Relaxed structures: TiTa2N3

Films of TiTa2N3 with (001) faces were cut to different thicknesses. Each has the bulk's composition, and bare surfaces. The in-plane lattice was held at the bulk's, and all atoms relaxed.

The (001) surface of TiTa2N3 (I4/mmm), 6.5 Å film, relaxed in PBEsol (VASP):
6
Lattice="3.0644 0 0 0 3.0644 0 0 0 17.2937" pbc="T T F"
N 0 0 6.377
Ta 1.532 1.532 6.651
Ti 0 0 8.647
N 1.532 1.532 8.647
Ta 1.532 1.532 10.643
N 0 0 10.917

The (001) surface of TiTa2N3 (I4/mmm), 13.0 Å film, relaxed in PBEsol (VASP):
12
Lattice="3.0644 0 0 0 3.0644 0 0 0 23.7818" pbc="T T F"
N 0 0 6.325
Ta 1.532 1.532 6.634
Ti 0 0 8.575
N 1.532 1.532 8.672
N 0 0 10.72
Ta 1.532 1.532 10.84
Ta 0 0 12.942
N 1.532 1.532 13.062
N 0 0 15.11
Ti 1.532 1.532 15.206
Ta 0 0 17.148
N 1.532 1.532 17.457

The (001) surface of TiTa2N3 (I4/mmm), 19.5 Å film, relaxed in PBEsol (VASP):
18
Lattice="3.0644 0 0 0 3.0644 0 0 0 30.2698" pbc="T T F"
N 0 0 6.348
Ta 1.532 1.532 6.667
Ti 0 0 8.621
N 1.532 1.532 8.688
N 0 0 10.758
Ta 1.532 1.532 10.825
Ta 0 0 12.994
N 1.532 1.532 13.024
N 0 0 15.135
Ti 1.532 1.532 15.135
N 1.532 1.532 17.246
Ta 0 0 17.276
Ta 1.532 1.532 19.445
N 0 0 19.512
Ti 0 0 21.649
N 1.532 1.532 21.581
Ta 1.532 1.532 23.602
N 0 0 23.922
